Crystal record: Cs2Cd2PBi (P4mm)

This crystal was derived from Cs2Cd2AsBi (P4mm) by replacing As by P.

How was it computed?
Structure relaxed by r2SCAN in the program VASP. Relaxed separately: the hybrid HSE06 (VASP), PBEsol (VASP) and the machine-learned potential PET-OMAD-S.

Computing times, on virtual CPUs of a shared Intel Xeon server
Method | k-points | One run
r2SCAN (VASP) | 7×7×4 | 3.6 min on 1 CPU
PBEsol (VASP) | 7×7×4 | 86 s on 1 CPU
TM (VASP) | 7×7×4 | 6.1 min on 4 CPUs
HSE12 (VASP) | 6×6×4 | 4.9 min on 16 CPUs
HSE06 (VASP) | 6×6×4 | 5 min on 16 CPUs
PET-OMAD-S | n/a | under 1 s on 1 CPU
One run is the wall time to compute the 6-atom cell from scratch, at fixed geometry with those k-points, plus any analysis of its bands, orbitals and charges, which differs between methods. HSE12 (VASP) takes its exact exchange from every second k-point along each axis. HSE06 (VASP) takes its exact exchange from every second k-point along each axis.

Spin-orbit coupling is left out of the properties listed below, though the crystal holds Bi. The formation energy's elemental references include orthorhombic P. The density of states is a broadened average over interpolated bands, and can be 20% or more from the value at the Fermi level itself.

Where are the atoms?
{"space_group": "P4mm (No. 99)", "abc_angstrom": [4.806, 4.806, 8.922], "angles": [90, 90, 90], "sites": [["P", "1b", 0.5, 0.5, 0.8436], ["Cd", "2c", 0, 0.5, 0.6801], ["Cs", "1a", 0, 0, 0.0047], ["Cs", "1b", 0.5, 0.5, 0.3026], ["Bi", "1a", 0, 0, 0.4783]]}

What is known of its stability?
At 0 K, PBEsol finds no imaginary vibration at the zone centre.

What does the calculation predict?
Property | Method and value
Band gap (eV) | r2SCAN gives 0.02, HSE06 gives 0.45, PBEsol gives 0.00
Formation energy (eV/atom) | r2SCAN gives −0.409, HSE06 gives −0.350, PBEsol gives −0.313, PET-OMAD-S gives −0.329
Volume per atom (Å³) | r2SCAN gives 34.35, HSE06 gives 34.41, PBEsol gives 32.80, PET-OMAD-S gives 32.63
Bulk modulus (GPa) | PET-OMAD-S gives 19
Density of states at E_F (states/eV per atom) | PBEsol gives 0.07
Shear modulus (GPa) | PET-OMAD-S gives 12
Debye temperature from elasticity (K) | PET-OMAD-S gives 146